Tetragonal Ba2TaSnO6 from first principles

The starting structure is that of BaSnO3 (Pm-3m), with half of the Sn replaced by Ta in one ordered arrangement.

VASP relaxed the cell in PBEsol, with PBE PAW potentials (O, Sn_d, Ba_sv, Ta_pv), a 520 eV cutoff, Gaussian smearing of 0.1 eV. A copy was also relaxed with the machine-learned potential SevenNet-l3i5.

Computing times, on virtual CPUs of a shared server
Method | k-points | One run
PBEsol (VASP) | 7×7×4 | 3.8 min on 1 CPU
rSCAN (VASP) | 7×7×4 | 3.1 min on 4 CPUs
SevenNet-l3i5 | n/a | under 1 s on 1 CPU
One run is the wall time to compute the 10-atom cell from scratch, at fixed geometry with those k-points, plus any analysis of its bands, orbitals and charges, which differs between methods.

The density of states is a broadened average over interpolated bands, and can be 20% or more from the value at the Fermi level itself. The orbitals' densities at the program's own Fermi level add up to more than the PBEsol density of states. Two such values in three are over 10% too low, and some by half.

The crystal is tetragonal (P4/mmm). Its primitive cell in extended XYZ format, in Å:
10
Lattice="-4.1484 0 0 0 -4.1484 0 0 0 8.4297" pbc="T T T"
O -2.074 0 0
O 0 -2.074 0
O 0 0 2.26
O -2.074 0 4.215
O 0 -2.074 4.215
O 0 0 6.17
Sn 0 0 0
Ba -2.074 -2.074 2.068
Ba -2.074 -2.074 6.362
Ta 0 0 4.215

Property | Method and value
Formation energy (eV/atom) | PBEsol gives −2.654, SevenNet-l3i5 gives −2.542
Volume per atom (Å³) | PBEsol gives 14.51, SevenNet-l3i5 gives 14.75
Bulk modulus (GPa) | PBEsol gives 135, SevenNet-l3i5 gives 102
Density of states at E_F (states/eV per atom) | PBEsol gives 0.10
Shear modulus (GPa) | PBEsol gives 81, SevenNet-l3i5 gives 78

It has no band gap in PBEsol, and the states at the Fermi level are mainly Ta d, Sn s and O p.

At 0 K, SevenNet-l3i5 finds it unstable, with imaginary vibration in a supercell of 40 atoms (down to 30i cm⁻¹).